Relaxed structures from a DFT study of interstitial Ru in AlSb (F-43m)

They can include metastable forms and reference structures, such as a clean host or a free molecule. Learned potentials proposed many of the starting structures, and made any amorphous part.

A periodic cell (Al27RuSb27, charge +2), relaxed in HSE06:
55
Lattice="9.2372 0 -9.2372 0 9.2372 -9.2372 9.2372 9.2372 0" pbc="T T T"
Sb 10.756 10.787 -16.934
Sb 13.877 13.847 -16.878
Sb 16.934 16.971 -16.936
Al 9.225 6.21 -15.417
Al 12.283 9.266 -15.407
Sb 16.881 13.847 -13.878
Sb 13.839 16.927 -13.851
Sb 10.775 7.709 -13.842
Sb 7.689 10.794 -13.834
Sb 13.852 10.85 -13.845
Sb 10.808 13.854 -13.82
Ru 13.853 13.909 -13.833
Al 9.224 3.072 -12.282
Al 6.156 6.189 -12.294
Al 12.316 6.161 -12.315
Al 9.216 9.23 -12.324
Al 15.413 9.261 -12.277
Al 12.253 12.276 -12.256
Sb 10.775 4.635 -10.773
Sb 7.694 7.696 -10.759
Sb 13.843 7.707 -10.773
Sb 4.621 10.793 -10.763
Sb 16.935 10.79 -10.754
Sb 13.811 13.847 -10.806
Sb 7.689 13.857 -10.763
Sb 10.754 16.97 -10.756
Sb 10.736 10.738 -10.743
Al 9.226 0.021 -9.227
Al 6.169 3.072 -9.228
Al 12.285 3.071 -9.222
Al 9.225 6.138 -9.228
Al 3.036 6.211 -9.226
Al 15.418 6.205 -9.224
Al 6.132 9.23 -9.235
Al 12.321 9.233 -9.222
Al 9.229 12.323 -9.228
Sb 7.679 4.636 -7.678
Sb 4.612 7.709 -7.677
Sb 10.755 7.699 -7.702
Sb 7.722 10.733 -7.719
Sb 13.83 10.794 -7.69
Sb 10.762 13.86 -7.69
Al 6.176 0.025 -6.177
Al 9.23 3.071 -6.17
Al 12.291 6.191 -6.165
Al 6.208 12.268 -6.204
Al 3.071 3.097 -6.143
Al 6.136 6.159 -6.136
Al 9.238 9.227 -6.13
Sb 4.606 4.624 -4.607
Sb 7.679 7.706 -4.611
Sb 10.763 10.793 -4.62
Al 6.143 3.095 -3.073
Al 3.04 0.024 -3.037
Al 9.227 6.204 -3.034

A periodic cell (Al27RuSb27, charge +1, net moment 1 μB), relaxed in HSE06:
55
Lattice="9.2372 0 -9.2372 0 9.2372 -9.2372 9.2372 9.2372 0" pbc="T T T"
Al 12.29 12.333 -18.429
Al 15.417 15.419 -18.43
Sb 10.784 10.764 -16.916
Sb 13.878 13.852 -16.857
Sb 16.912 16.999 -16.923
Al 9.287 12.334 -15.397
Al 18.407 15.421 -15.416
Al 12.366 15.481 -15.342
Sb 16.828 13.847 -13.884
Sb 10.735 7.662 -13.844
Sb 13.844 10.67 -13.845
Sb 7.726 10.84 -13.831
Sb 10.863 13.854 -13.809
Ru 13.848 13.91 -13.841
Sb 13.847 17.098 -13.844
Al 15.323 15.476 -12.351
Al 12.295 6.141 -12.304
Al 9.214 9.229 -12.319
Al 12.326 12.219 -12.308
Al 18.403 12.332 -12.291
Al 9.285 15.422 -12.271
Sb 10.749 4.616 -10.763
Sb 7.671 7.695 -10.777
Sb 10.758 10.739 -10.758
Sb 16.907 10.763 -10.773
Sb 13.814 13.85 -10.83
Sb 7.715 13.875 -10.751
Sb 10.778 17.002 -10.764
Sb 13.838 7.664 -10.747
Sb 4.625 10.838 -10.742
Al 6.167 3.096 -9.258
Al 12.273 15.417 -9.26
Al 9.226 0.03 -9.224
Al 9.226 6.166 -9.229
Al 6.127 9.23 -9.238
Al 12.324 9.23 -9.217
Al 9.227 12.298 -9.229
Sb 7.706 4.62 -7.69
Sb 4.616 7.66 -7.707
Sb 10.778 7.695 -7.681
Sb 7.695 10.74 -7.701
Sb 13.828 10.837 -7.713
Sb 10.737 13.874 -7.702
Al 6.179 0.114 -6.174
Al 3.054 3.119 -6.154
Al 3.041 9.166 -6.173
Al 6.159 6.141 -6.148
Al 9.239 9.229 -6.137
Al 6.128 12.215 -6.146
Sb 4.607 4.627 -4.609
Sb 7.721 7.662 -4.61
Sb 10.726 10.839 -4.622
Al 6.162 3.12 -3.063
Al 3.037 0.114 -3.042
Al 6.176 9.168 -3.044

A periodic cell (Al27RuSb27, net moment 2 μB), relaxed in HSE06:
55
Lattice="9.2372 0 -9.2372 0 9.2372 -9.2372 9.2372 9.2372 0" pbc="T T T"
Sb 13.862 13.858 -16.954
Sb 10.78 10.779 -16.936
Sb 16.936 16.947 -16.941
Al 9.244 12.31 -15.398
Al 15.387 12.315 -15.393
Al 12.341 15.381 -15.379
Sb 10.774 7.693 -13.859
Sb 7.702 10.78 -13.854
Sb 13.858 10.759 -13.855
Sb 16.943 13.857 -13.863
Sb 13.856 16.964 -13.856
Sb 10.771 13.86 -13.849
Ru 13.857 13.882 -13.847
Al 9.234 9.227 -12.316
Al 6.162 12.317 -12.316
Al 12.328 12.318 -12.319
Al 9.246 15.404 -12.302
Al 15.37 15.378 -12.336
Sb 10.775 4.616 -10.782
Sb 7.686 7.68 -10.789
Sb 13.856 7.694 -10.78
Sb 4.623 10.778 -10.778
Sb 10.782 10.77 -10.783
Sb 16.935 10.777 -10.774
Sb 7.705 13.855 -10.775
Sb 13.851 13.859 -10.755
Sb 10.776 16.949 -10.77
Al 9.238 0.007 -9.235
Al 6.165 3.071 -9.232
Al 9.237 6.155 -9.239
Al 6.157 9.226 -9.242
Al 12.318 9.227 -9.235
Al 9.237 12.304 -9.239
Al 6.172 15.403 -9.24
Al 12.301 15.403 -9.234
Sb 7.7 4.617 -7.693
Sb 4.619 7.693 -7.696
Sb 10.787 7.681 -7.691
Sb 7.692 10.769 -7.697
Sb 13.851 10.778 -7.699
Sb 10.768 13.854 -7.7
Al 6.168 0.009 -6.167
Al 6.159 6.152 -6.155
Al 3.07 9.231 -6.166
Al 9.24 9.226 -6.161
Al 12.313 12.317 -6.159
Al 9.229 15.403 -6.172
Sb 4.619 4.615 -4.619
Sb 7.702 7.693 -4.616
Sb 10.772 10.778 -4.624
Al 3.069 0.008 -3.072
Al 3.079 6.152 -3.083
Al 6.169 9.231 -3.071
Al 9.232 12.307 -3.076
Al 3.073 3.071 -0.006

A periodic cell (Al27RuSb27, charge -1, net moment 1 μB), relaxed in HSE06:
55
Lattice="9.2372 0 -9.2372 0 9.2372 -9.2372 9.2372 9.2372 0" pbc="T T T"
Al 12.326 12.389 -18.406
Al 15.424 15.389 -18.406
Sb 10.798 10.794 -16.916
Sb 16.918 17.021 -16.919
Sb 13.92 13.841 -16.849
Al 9.313 12.391 -15.386
Al 18.394 15.385 -15.419
Al 12.675 15.396 -15.048
Sb 10.733 7.648 -13.868
Sb 13.857 10.6 -13.856
Ru 13.86 13.516 -13.852
Sb 16.835 13.839 -13.912
Sb 13.855 17.421 -13.857
Sb 7.782 10.874 -13.825
Sb 10.878 13.841 -13.796
Al 15.035 15.395 -12.667
Al 12.302 6.147 -12.302
Al 9.166 9.151 -12.307
Al 12.311 12.147 -12.305
Al 18.4 12.39 -12.323
Al 9.318 15.388 -12.293
Sb 7.551 7.54 -10.922
Sb 13.796 13.84 -10.863
Sb 10.752 4.63 -10.754
Sb 10.752 10.656 -10.758
Sb 16.918 10.792 -10.792
Sb 10.796 17.021 -10.791
Sb 13.868 7.653 -10.739
Sb 4.652 10.873 -10.697
Sb 7.745 13.881 -10.737
Al 6.152 3.152 -9.305
Al 6.168 9.151 -9.307
Al 12.289 15.385 -9.306
Al 9.24 0.048 -9.235
Al 9.236 6.247 -9.24
Al 12.305 9.155 -9.171
Al 9.237 12.246 -9.238
Sb 13.824 10.873 -7.781
Sb 7.725 4.63 -7.72
Sb 4.607 7.649 -7.736
Sb 7.718 10.656 -7.723
Sb 10.73 13.878 -7.737
Sb 10.917 7.544 -7.56
Al 6.22 0.252 -6.22
Al 3.054 3.129 -6.182
Al 6.175 6.147 -6.171
Al 3.049 9.158 -6.186
Al 9.307 9.155 -6.172
Al 6.165 12.147 -6.17
Sb 4.618 4.629 -4.619
Sb 7.743 7.651 -4.608
Sb 10.691 10.874 -4.649
Al 6.185 3.132 -3.056
Al 6.191 9.161 -3.051
Al 3.016 0.252 -3.019

A periodic cell (Al27RuSb27, charge -2), relaxed in HSE06:
55
Lattice="9.2372 0 -9.2372 0 9.2372 -9.2372 9.2372 9.2372 0" pbc="T T T"
Sb 10.839 10.705 -17.002
Sb 13.877 13.854 -17.002
Sb 17.027 16.859 -17.027
Al 9.257 12.204 -15.481
Al 15.496 18.402 -15.496
Al 12.359 15.352 -15.398
Al 14.432 13.257 -14.441
Sb 10.655 13.814 -13.972
Sb 10.804 7.667 -13.888
Sb 7.731 10.708 -13.898
Sb 17.003 13.821 -13.91
Sb 13.923 17.036 -13.919
Sb 13.811 10.723 -13.803
Ru 13.048 14.63 -13.052
Al 15.407 15.335 -12.385
Al 9.271 9.198 -12.306
Al 6.199 12.268 -12.343
Al 12.324 12.345 -12.313
Sb 10.896 16.835 -10.889
Sb 10.79 4.586 -10.797
Sb 7.675 7.67 -10.816
Sb 13.885 7.665 -10.809
Sb 4.686 10.739 -10.768
Sb 17.008 10.698 -10.84
Sb 10.784 10.793 -10.782
Sb 7.752 13.798 -10.796
Sb 13.987 13.827 -10.656
Al 9.256 6.169 -9.266
Al 12.305 9.196 -9.272
Al 15.479 12.197 -9.263
Al 3.134 12.299 -9.27
Al 6.188 15.333 -9.294
Al 9.348 18.379 -9.342
Al 3.162 6.115 -9.218
Al 6.332 9.296 -9.177
Al 9.18 12.181 -9.176
Sb 10.806 13.797 -7.754
Sb 7.736 4.56 -7.743
Sb 4.696 7.707 -7.73
Sb 10.8 7.675 -7.684
Sb 13.897 10.705 -7.734
Sb 7.528 10.977 -7.519
Al 9.177 9.295 -6.322
Al 6.198 6.117 -6.197
Al 3.139 9.199 -6.17
Al 12.348 12.266 -6.199
Al 9.296 15.329 -6.194
Sb 4.656 4.573 -4.654
Sb 7.734 7.701 -4.69
Sb 10.778 10.733 -4.684
Al 9.223 6.114 -3.15
Al 3.147 0.036 -3.139
Al 3.104 6.113 -3.108
Al 6.174 9.194 -3.138
Al 9.271 12.293 -3.141

A periodic cell (Al27RuSb27, charge -4), relaxed in HSE06:
55
Lattice="9.2372 0 -9.2372 0 9.2372 -9.2372 9.2372 9.2372 0" pbc="T T T"
Sb 13.943 13.817 -17.064
Sb 10.819 10.741 -16.968
Sb 16.984 16.886 -16.984
Al 9.292 12.291 -15.412
Al 12.463 15.268 -15.385
Al 15.435 18.408 -15.434
Al 14.486 13.203 -14.5
Sb 17.066 13.779 -13.977
Sb 10.795 7.683 -13.884
Sb 7.735 10.734 -13.907
Sb 10.64 13.899 -13.873
Sb 13.879 17.082 -13.876
Sb 13.857 10.669 -13.841
Ru 13.165 14.559 -13.157
Al 15.402 15.259 -12.487
Al 12.418 12.373 -12.395
Al 9.259 9.214 -12.298
Al 6.186 12.251 -12.336
Al 12.352 18.463 -12.343
Sb 7.655 7.618 -10.876
Sb 10.788 4.578 -10.793
Sb 13.877 7.681 -10.795
Sb 4.659 10.716 -10.769
Sb 16.968 10.739 -10.821
Sb 10.833 10.818 -10.829
Sb 7.728 13.797 -10.784
Sb 10.832 16.849 -10.834
Sb 13.905 13.92 -10.634
Al 9.254 6.18 -9.265
Al 12.293 9.209 -9.255
Al 3.141 12.287 -9.266
Al 15.405 12.281 -9.294
Al 6.194 15.346 -9.306
Al 9.291 18.4 -9.297
Al 3.118 6.134 -9.177
Al 6.327 9.256 -9.221
Al 9.211 12.171 -9.208
Sb 7.735 4.563 -7.742
Sb 10.856 7.619 -7.658
Sb 4.681 7.725 -7.73
Sb 13.901 10.729 -7.732
Sb 10.792 13.798 -7.732
Sb 7.582 10.908 -7.574
Al 9.218 9.254 -6.317
Al 6.197 6.129 -6.203
Al 3.135 9.203 -6.171
Al 12.337 12.251 -6.184
Al 9.304 15.342 -6.198
Sb 4.651 4.579 -4.65
Sb 7.726 7.715 -4.679
Sb 10.778 10.712 -4.654
Al 3.098 6.123 -3.102
Al 9.168 6.133 -3.109
Al 6.173 9.189 -3.128
Al 9.267 12.283 -3.145

A periodic cell (Al27RuSb27, charge -3, net moment 1 μB), relaxed in HSE06:
55
Lattice="9.2372 0 -9.2372 0 9.2372 -9.2372 9.2372 9.2372 0" pbc="T T T"
Sb 10.829 10.723 -16.985
Sb 13.916 13.829 -17.032
Sb 17.001 16.87 -17.002
Al 15.466 18.405 -15.464
Al 9.274 12.247 -15.448
Al 12.414 15.303 -15.388
Al 14.454 13.233 -14.466
Sb 10.799 7.674 -13.888
Sb 7.733 10.722 -13.901
Sb 17.034 13.796 -13.95
Sb 10.644 13.853 -13.92
Sb 13.899 17.064 -13.897
Sb 13.84 10.694 -13.828
Ru 13.104 14.607 -13.098
Al 12.378 12.36 -12.36
Al 15.402 15.291 -12.439
Al 9.266 9.206 -12.301
Al 6.192 12.261 -12.339
Sb 10.859 16.846 -10.859
Sb 10.789 4.584 -10.795
Sb 7.663 7.641 -10.849
Sb 13.881 7.672 -10.801
Sb 4.673 10.727 -10.768
Sb 16.988 10.719 -10.832
Sb 10.814 10.807 -10.809
Sb 7.74 13.798 -10.79
Sb 13.947 13.871 -10.64
Al 9.254 6.177 -9.265
Al 12.298 9.202 -9.263
Al 15.445 12.237 -9.277
Al 3.138 12.295 -9.268
Al 6.188 15.337 -9.3
Al 9.313 18.39 -9.315
Al 3.138 6.127 -9.203
Al 6.331 9.274 -9.201
Al 9.199 12.175 -9.195
Sb 7.734 4.564 -7.74
Sb 10.832 7.643 -7.668
Sb 4.687 7.716 -7.732
Sb 13.899 10.717 -7.732
Sb 10.8 13.799 -7.745
Sb 7.558 10.941 -7.55
Al 9.2 9.273 -6.322
Al 6.196 6.127 -6.198
Al 3.137 9.201 -6.17
Al 12.34 12.259 -6.191
Al 9.301 15.333 -6.196
Sb 4.653 4.576 -4.653
Sb 7.732 7.709 -4.684
Sb 10.776 10.722 -4.669
Al 3.127 0.013 -3.119
Al 3.1 6.12 -3.106
Al 9.197 6.124 -3.128
Al 6.172 9.19 -3.133
Al 9.269 12.291 -3.143

A periodic cell (Al27RuSb27, charge +3, net moment 1 μB), relaxed in HSE06:
55
Lattice="9.2372 0 -9.2372 0 9.2372 -9.2372 9.2372 9.2372 0" pbc="T T T"
Sb 10.897 10.727 -16.963
Sb 16.96 16.809 -16.963
Sb 13.847 13.835 -16.895
Al 12.367 15.416 -15.388
Al 9.258 6.132 -15.318
Sb 7.736 10.78 -13.854
Sb 13.856 10.783 -13.864
Sb 13.851 17.138 -13.855
Sb 10.777 7.685 -13.823
Sb 10.605 13.813 -13.803
Sb 16.887 13.839 -13.848
Ru 12.852 14.882 -12.847
Al 15.385 15.413 -12.359
Al 9.264 3.134 -12.335
Al 9.241 9.221 -12.311
Al 12.33 12.287 -12.325
Sb 11.292 16.423 -11.291
Sb 16.96 10.726 -10.905
Sb 10.774 4.637 -10.776
Sb 7.666 7.686 -10.777
Sb 13.822 7.686 -10.777
Sb 10.763 10.777 -10.76
Sb 4.67 10.837 -10.74
Sb 7.658 13.83 -10.735
Sb 13.802 13.805 -10.599
Al 12.331 3.13 -9.269
Al 15.319 6.131 -9.261
Al 9.255 6.18 -9.255
Al 6.297 2.992 -9.234
Al 6.168 9.244 -9.237
Al 12.315 9.223 -9.237
Al 9.24 12.324 -9.23
Al 3.083 6.162 -9.05
Al 9.013 0.221 -9.016
Sb 7.727 4.624 -7.718
Sb 4.673 7.722 -7.653
Sb 10.779 7.685 -7.667
Sb 7.716 10.769 -7.711
Sb 13.859 10.777 -7.73
Sb 10.74 13.831 -7.645
Al 6.289 0.054 -6.279
Al 9.244 2.992 -6.287
Al 3.114 3.092 -6.16
Al 6.166 6.116 -6.157
Al 9.245 9.245 -6.165
Al 6.174 12.283 -6.177
Al 3.101 9.182 -6.101
Sb 7.662 7.726 -4.667
Sb 10.742 10.838 -4.663
Sb 4.625 4.618 -4.62
Al 3.077 0.21 -3.074
Al 6.168 3.094 -3.109
Al 3.082 6.136 -3.082
Al 9.058 6.164 -3.08
Al 6.094 9.183 -3.107

A periodic cell (Al27RuSb27, charge +2), relaxed in DD-RSH-CAM:
55
Lattice="9.2372 0 -9.2372 0 9.2372 -9.2372 9.2372 9.2372 0" pbc="T T T"
Sb 10.757 10.787 -16.934
Sb 13.876 13.848 -16.877
Sb 16.933 16.97 -16.935
Al 9.224 6.209 -15.416
Al 12.284 9.265 -15.406
Sb 16.879 13.848 -13.877
Sb 13.839 16.927 -13.85
Sb 10.776 7.708 -13.842
Sb 7.688 10.795 -13.834
Sb 13.852 10.851 -13.845
Sb 10.81 13.854 -13.821
Ru 13.853 13.91 -13.833
Al 9.223 3.074 -12.283
Al 6.159 6.193 -12.29
Al 12.316 6.161 -12.315
Al 9.216 9.229 -12.326
Al 15.412 9.261 -12.278
Al 12.25 12.272 -12.252
Sb 10.775 4.635 -10.773
Sb 7.698 7.7 -10.756
Sb 13.844 7.706 -10.774
Sb 4.62 10.794 -10.763
Sb 16.934 10.79 -10.755
Sb 13.812 13.848 -10.808
Sb 7.688 13.858 -10.764
Sb 10.755 16.969 -10.756
Sb 10.733 10.735 -10.74
Al 9.226 0.021 -9.227
Al 6.168 3.073 -9.228
Al 12.286 3.072 -9.222
Al 9.225 6.136 -9.228
Al 3.037 6.209 -9.227
Al 15.416 6.203 -9.223
Al 6.13 9.23 -9.235
Al 12.323 9.232 -9.222
Al 9.229 12.325 -9.228
Sb 7.679 4.636 -7.678
Sb 4.612 7.709 -7.676
Sb 10.752 7.703 -7.705
Sb 7.725 10.73 -7.722
Sb 13.83 10.795 -7.69
Sb 10.762 13.861 -7.689
Al 6.175 0.024 -6.176
Al 9.23 3.072 -6.169
Al 12.287 6.195 -6.169
Al 6.211 12.264 -6.207
Al 3.07 3.097 -6.143
Al 6.136 6.159 -6.136
Al 9.238 9.227 -6.128
Sb 4.606 4.624 -4.607
Sb 7.679 7.706 -4.61
Sb 10.763 10.794 -4.619
Al 6.142 3.095 -3.073
Al 3.041 0.023 -3.038
Al 9.228 6.203 -3.035

A periodic cell (Al27RuSb27, charge +1, net moment 1 μB), relaxed in DD-RSH-CAM:
55
Lattice="9.2372 0 -9.2372 0 9.2372 -9.2372 9.2372 9.2372 0" pbc="T T T"
Al 15.417 15.418 -18.431
Sb 10.784 10.764 -16.916
Sb 13.877 13.852 -16.861
Sb 16.912 16.999 -16.922
Al 9.287 12.335 -15.397
Al 18.407 15.42 -15.415
Al 12.364 15.482 -15.344
Sb 16.83 13.848 -13.883
Sb 10.735 7.662 -13.843
Sb 13.844 10.668 -13.845
Sb 7.726 10.84 -13.831
Sb 10.861 13.854 -13.81
Ru 13.848 13.91 -13.841
Sb 13.847 17.099 -13.844
Al 12.295 6.141 -12.304
Al 9.214 9.228 -12.32
Al 12.324 12.218 -12.305
Al 18.404 12.334 -12.292
Al 9.285 15.421 -12.272
Al 15.325 15.477 -12.348
Sb 10.749 4.617 -10.764
Sb 7.673 7.696 -10.775
Sb 10.756 10.737 -10.757
Sb 16.907 10.764 -10.773
Sb 7.715 13.875 -10.752
Sb 13.815 13.85 -10.826
Sb 10.779 17.001 -10.764
Sb 13.838 7.663 -10.748
Sb 4.626 10.838 -10.742
Al 6.167 3.097 -9.257
Al 12.273 15.417 -9.258
Al 9.226 0.029 -9.224
Al 12.29 3.096 -9.193
Al 9.226 6.166 -9.229
Al 6.126 9.229 -9.239
Al 12.325 9.23 -9.217
Al 9.227 12.299 -9.229
Sb 7.707 4.62 -7.689
Sb 4.616 7.66 -7.706
Sb 10.777 7.696 -7.683
Sb 7.697 10.738 -7.703
Sb 13.828 10.837 -7.713
Sb 10.737 13.874 -7.701
Al 6.178 0.115 -6.173
Al 3.053 3.119 -6.154
Al 3.041 9.166 -6.173
Al 6.159 6.141 -6.147
Al 9.239 9.229 -6.136
Al 6.13 12.214 -6.149
Sb 4.607 4.627 -4.609
Sb 7.721 7.662 -4.61
Sb 10.726 10.839 -4.622
Al 6.162 3.121 -3.063
Al 3.037 0.115 -3.043
Al 6.176 9.167 -3.044

A periodic cell (Al27RuSb27, net moment 2 μB), relaxed in DD-RSH-CAM:
55
Lattice="9.2372 0 -9.2372 0 9.2372 -9.2372 9.2372 9.2372 0" pbc="T T T"
Sb 13.862 13.858 -16.958
Sb 10.78 10.779 -16.936
Sb 16.936 16.947 -16.941
Al 9.243 12.31 -15.399
Al 15.388 12.314 -15.394
Al 12.34 15.381 -15.379
Sb 10.774 7.693 -13.858
Sb 7.702 10.78 -13.853
Sb 13.858 10.756 -13.855
Sb 16.947 13.857 -13.863
Sb 13.856 16.968 -13.856
Sb 10.767 13.861 -13.849
Ru 13.857 13.882 -13.847
Al 9.234 9.227 -12.316
Al 6.162 12.318 -12.316
Al 12.327 12.317 -12.318
Al 9.245 15.404 -12.302
Al 15.37 15.378 -12.335
Sb 10.775 4.617 -10.782
Sb 7.687 7.681 -10.788
Sb 13.856 7.693 -10.78
Sb 4.623 10.778 -10.778
Sb 10.782 10.769 -10.782
Sb 16.935 10.777 -10.774
Sb 7.705 13.855 -10.775
Sb 13.851 13.859 -10.751
Sb 10.776 16.949 -10.77
Al 9.238 0.007 -9.235
Al 6.166 3.071 -9.231
Al 9.237 6.155 -9.239
Al 6.157 9.225 -9.242
Al 12.318 9.226 -9.235
Al 9.237 12.304 -9.239
Al 6.172 15.403 -9.241
Al 12.301 15.403 -9.233
Sb 7.7 4.618 -7.694
Sb 4.619 7.694 -7.695
Sb 10.786 7.682 -7.691
Sb 7.693 10.768 -7.698
Sb 13.851 10.779 -7.699
Sb 10.768 13.854 -7.7
Al 6.168 0.01 -6.167
Al 6.159 6.152 -6.154
Al 3.07 9.23 -6.166
Al 9.24 9.226 -6.161
Al 12.313 12.317 -6.159
Al 9.231 15.403 -6.172
Sb 4.619 4.615 -4.619
Sb 7.701 7.693 -4.617
Sb 10.772 10.778 -4.624
Al 3.069 0.009 -3.072
Al 3.079 6.152 -3.084
Al 6.169 9.23 -3.071
Al 9.234 12.307 -3.076
Al 3.073 3.07 -0.007

A periodic cell (Al27RuSb27, charge -1, net moment 1 μB), relaxed in DD-RSH-CAM:
55
Lattice="9.2372 0 -9.2372 0 9.2372 -9.2372 9.2372 9.2372 0" pbc="T T T"
Al 12.326 12.39 -18.407
Al 15.424 15.39 -18.409
Sb 10.798 10.794 -16.916
Sb 13.921 13.843 -16.852
Sb 16.918 17.02 -16.919
Al 9.312 12.391 -15.386
Al 18.397 15.385 -15.419
Al 12.675 15.391 -15.048
Sb 10.734 7.649 -13.867
Sb 13.857 10.604 -13.856
Ru 13.86 13.515 -13.852
Sb 16.84 13.841 -13.913
Sb 13.855 17.42 -13.857
Sb 7.783 10.874 -13.824
Sb 10.873 13.843 -13.796
Al 15.034 15.39 -12.668
Al 12.302 6.147 -12.302
Al 9.164 9.149 -12.305
Al 12.31 12.149 -12.304
Al 18.401 12.391 -12.323
Al 9.315 15.389 -12.293
Sb 7.548 7.534 -10.926
Sb 13.796 13.841 -10.859
Sb 10.751 4.632 -10.752
Sb 10.752 10.655 -10.758
Sb 16.918 10.793 -10.792
Sb 10.796 17.02 -10.791
Sb 13.866 7.655 -10.739
Sb 4.654 10.872 -10.696
Sb 7.745 13.881 -10.736
Al 6.152 3.153 -9.304
Al 6.17 9.149 -9.309
Al 12.289 15.386 -9.303
Al 9.24 0.048 -9.235
Al 9.236 6.251 -9.24
Al 12.303 9.153 -9.169
Al 9.237 12.244 -9.238
Sb 13.822 10.872 -7.782
Sb 7.726 4.632 -7.722
Sb 4.608 7.65 -7.736
Sb 7.718 10.655 -7.723
Sb 10.73 13.878 -7.738
Sb 10.92 7.539 -7.556
Al 6.221 0.253 -6.221
Al 3.054 3.129 -6.182
Al 6.175 6.147 -6.171
Al 3.05 9.159 -6.185
Al 9.309 9.153 -6.174
Al 6.166 12.149 -6.17
Sb 10.69 10.874 -4.651
Sb 4.618 4.63 -4.619
Sb 7.742 7.653 -4.609
Al 6.185 3.132 -3.056
Al 6.191 9.162 -3.052
Al 3.015 0.254 -3.018

A periodic cell (Al27RuSb27, charge -2), relaxed in DD-RSH-CAM:
55
Lattice="9.2372 0 -9.2372 0 9.2372 -9.2372 9.2372 9.2372 0" pbc="T T T"
Sb 10.837 10.706 -17.001
Sb 13.883 13.849 -17.002
Sb 17.027 16.859 -17.027
Al 9.258 12.207 -15.477
Al 15.494 18.401 -15.494
Al 12.362 15.349 -15.398
Al 14.429 13.259 -14.439
Sb 10.662 13.817 -13.968
Sb 10.804 7.667 -13.889
Sb 7.731 10.708 -13.898
Sb 17.003 13.815 -13.917
Sb 13.921 17.029 -13.917
Sb 13.813 10.723 -13.805
Ru 13.049 14.631 -13.052
Al 15.408 15.33 -12.389
Al 9.271 9.198 -12.304
Al 6.2 12.267 -12.343
Al 12.325 12.348 -12.315
Sb 10.897 16.834 -10.89
Sb 10.789 4.586 -10.796
Sb 7.672 7.669 -10.818
Sb 13.885 7.665 -10.809
Sb 4.688 10.737 -10.766
Sb 17.008 10.699 -10.839
Sb 10.785 10.796 -10.783
Sb 7.754 13.796 -10.795
Sb 13.983 13.829 -10.663
Al 9.255 6.171 -9.265
Al 12.303 9.196 -9.272
Al 15.476 12.199 -9.265
Al 3.135 12.298 -9.27
Al 6.189 15.333 -9.294
Al 9.349 18.379 -9.343
Al 3.162 6.116 -9.217
Al 6.337 9.299 -9.173
Al 9.175 12.177 -9.171
Sb 10.805 13.795 -7.756
Sb 7.737 4.56 -7.744
Sb 4.699 7.709 -7.731
Sb 10.802 7.674 -7.681
Sb 13.897 10.704 -7.734
Sb 7.514 10.99 -7.505
Al 9.173 9.299 -6.327
Al 6.199 6.116 -6.198
Al 3.14 9.199 -6.172
Al 12.348 12.265 -6.199
Al 9.297 15.329 -6.195
Sb 4.656 4.573 -4.654
Sb 7.736 7.702 -4.693
Sb 10.776 10.731 -4.686
Al 3.147 0.036 -3.139
Al 3.103 6.113 -3.108
Al 9.222 6.115 -3.15
Al 6.176 9.193 -3.138
Al 9.271 12.292 -3.142

A periodic cell (Al27RuSb27, charge -4), relaxed in DD-RSH-CAM:
55
Lattice="9.2372 0 -9.2372 0 9.2372 -9.2372 9.2372 9.2372 0" pbc="T T T"
Sb 13.946 13.814 -17.061
Sb 10.819 10.742 -16.967
Sb 16.983 16.886 -16.983
Al 9.292 12.291 -15.412
Al 12.463 15.268 -15.384
Al 15.435 18.408 -15.434
Al 14.48 13.207 -14.495
Sb 17.063 13.775 -13.982
Sb 10.794 7.684 -13.884
Sb 7.735 10.735 -13.908
Sb 10.649 13.898 -13.874
Sb 13.88 17.074 -13.876
Sb 13.859 10.673 -13.843
Ru 13.164 14.562 -13.156
Al 15.401 15.258 -12.488
Al 12.418 12.375 -12.395
Al 9.258 9.214 -12.297
Al 6.185 12.249 -12.337
Al 12.352 18.461 -12.343
Sb 7.652 7.617 -10.877
Sb 10.787 4.578 -10.792
Sb 13.877 7.682 -10.793
Sb 4.66 10.715 -10.768
Sb 16.967 10.74 -10.821
Sb 10.833 10.82 -10.829
Sb 7.73 13.795 -10.785
Sb 10.832 16.849 -10.833
Sb 13.906 13.92 -10.643
Al 9.253 6.181 -9.266
Al 12.291 9.21 -9.254
Al 3.141 12.284 -9.265
Al 15.405 12.28 -9.293
Al 6.195 15.346 -9.307
Al 9.29 18.399 -9.297
Al 3.119 6.134 -9.178
Al 6.331 9.259 -9.218
Al 9.208 12.167 -9.205
Sb 7.736 4.564 -7.744
Sb 10.857 7.619 -7.655
Sb 4.684 7.726 -7.732
Sb 13.901 10.729 -7.732
Sb 10.792 13.796 -7.734
Sb 7.569 10.92 -7.562
Al 9.216 9.257 -6.321
Al 6.197 6.127 -6.203
Al 3.136 9.202 -6.172
Al 12.339 12.25 -6.183
Al 9.304 15.342 -6.199
Sb 7.729 7.716 -4.682
Sb 10.777 10.71 -4.655
Sb 4.651 4.58 -4.649
Al 3.098 6.124 -3.101
Al 9.17 6.133 -3.109
Al 6.175 9.187 -3.128
Al 9.266 12.281 -3.145
